Orthorhombic NiCdGa from first principles

NiCdGa was modelled from NiZnGa (Amm2) by replacing Zn by Cd.

Method
We optimised the atoms and lattice with plane-wave r2SCAN in our DFT code, keeping the symmetry. For comparison we relaxed it with the hybrid HSE06 (our DFT code), PBEsol (our DFT code) and the machine-learned potential PET-OMat-S.

Computing times, on virtual CPUs of a shared AMD EPYC server
Method | k-points | One run
r2SCAN (our DFT code) | 9×8×8 | 96 s on 1 CPU
PBEsol (our DFT code) | 9×8×8 | 60 s on 1 CPU
r2SCAN+rVV10 (our DFT code) | 9×8×8 | 51 s on 1 CPU
HSE06 (our DFT code) | 7×7×7 | 68 s on 6 CPUs
HSE12s (our DFT code) | 7×7×7 | 71 s on 6 CPUs
PET-OMat-S | n/a | under 1 s on 1 CPU
One run is the wall time to compute the 6-atom cell from scratch, at fixed geometry with those k-points, plus any analysis of its bands, orbitals and charges, which differs between methods.

The properties listed below are for a state with no moment on Ni. HSE06 tends to make a metal's bands too wide and its moments too large, so a GGA is often nearer to measurement. The density of states is a broadened average over interpolated bands, and can be 20% or more from the value at the Fermi level itself. A review of the runs doubts the density of states from HSE06 (our DFT code) and HSE12s (our DFT code), as the k-mesh, or the interpolation on it, may be too coarse.

Structure
data_NiCdGa
_symmetry_space_group_name_H-M 'Amm2'
_symmetry_Int_Tables_number 38
_cell_length_a 4.257
_cell_length_b 5.542
_cell_length_c 8.62
_cell_angle_alpha 90
_cell_angle_beta 90
_cell_angle_gamma 90
loop_
_atom_site_label
_atom_site_fract_x
_atom_site_fract_y
_atom_site_fract_z
Ni1 0 0.2274 0.0027
Cd1 0 0 0.7438
Cd2 0.5 0 0.486
Ga1 0 0 0.2572
Ga2 0.5 0 0.0124

Properties
Formation energy (eV/atom): r2SCAN gives −0.130, HSE06 gives −0.163, PBEsol gives −0.148, PET-OMat-S gives −0.133
Volume per atom (Å³): r2SCAN gives 16.95, HSE06 gives 17.10, PBEsol gives 16.68, PET-OMat-S gives 17.56
Bulk modulus (GPa): PBEsol gives 103, PET-OMat-S gives 86
Density of states at E_F (states/eV per atom): r2SCAN gives 0.42, HSE06 gives 0.32, PBEsol gives 0.44
Shear modulus (GPa): PBEsol gives 45, PET-OMat-S gives 38
Debye temperature from elasticity (K): PBEsol gives 308, PET-OMat-S gives 285

It has no band gap in r2SCAN. It has none in HSE06 or HSE12s either. TM in the program VASP has no result, as its relaxation didn't settle in 14 steps.

Stability
At 0 K, r2SCAN finds no imaginary vibration at the zone centre.